Crystal record: Y2Mn2Ga2Ge (C2/m)

This crystal was built from Y2Mn2Ga2C (C2/m) by replacing C by Ge.

Method
We optimised the atoms and lattice with plane-wave r2SCAN in our DFT code, keeping the symmetry. We then ran the hybrid HSE06 (our DFT code) on the result. For comparison we relaxed it with PBEsol (our DFT code) and the machine-learned potential PET-OMat-S.

Computing times, on virtual CPUs of a shared AMD EPYC server
Method | k-points | One run
r2SCAN (our DFT code) | 11×11×6 | 2.5 min on 1 CPU
r2SCAN (GPAW) | 11×11×6 | not given
PBEsol (our DFT code) | 11×11×6 | 83 s on 1 CPU
r2SCAN (our DFT code, second run) | 11×11×6 | 94 s on 1 CPU
HSE06 (our DFT code) | 9×9×5 | 2 min on 8 CPUs
PET-OMat-S | n/a | under 1 s on 1 CPU
One run is the wall time to compute the 7-atom cell from scratch, at fixed geometry with those k-points, plus any analysis of its bands, orbitals and charges, which differs between methods.

The properties listed below are for a state with no moment on Mn. Bulk Y2Mn2Ga2Ge was computed without spin, since parallel spins gain little or nothing in it. At its relaxed geometry under PBEsol, an antiparallel start keeps its moments and ends about 5 meV per magnetic atom lower, which may be the k-mesh's error, so whether it is magnetic is left open. The formation energy's elemental references include antiferromagnetic fcc Mn. HSE06 tends to make a metal's bands too wide and its moments too large, so a GGA is often nearer to measurement. The density of states is a broadened average over interpolated bands, and can be 20% or more from the value at the Fermi level itself.

Structure
data_Y2Mn2Ga2Ge
_symmetry_space_group_name_H-M 'C2/m'
_symmetry_Int_Tables_number 12
_cell_length_a 11.104
_cell_length_b 3.936
_cell_length_c 7.525
_cell_angle_alpha 90
_cell_angle_beta 127.4
_cell_angle_gamma 90
loop_
_atom_site_label
_atom_site_fract_x
_atom_site_fract_y
_atom_site_fract_z
Ge1 0 0 0
Mn1 0.2255 0 0.0547
Ga1 0.1489 0 0.6754
Y1 0.57 0 0.3236

Properties
Formation energy (eV/atom): r2SCAN gives −0.261, PBEsol gives −0.381, PET-OMat-S gives −0.368
Volume per atom (Å³): r2SCAN gives 18.66, PBEsol gives 18.22, PET-OMat-S gives 19.58
Bulk modulus (GPa): PET-OMat-S gives 75
Density of states at E_F (states/eV per atom): r2SCAN gives 0.63, HSE06 gives 0.42, PBEsol gives 0.68
Highest phonon at Γ (cm⁻¹): PBEsol gives 336, PET-OMat-S gives 311

It has no band gap in r2SCAN. It has none in HSE06 either.

Stability
At 0 K, PBEsol finds no imaginary vibration at the zone centre.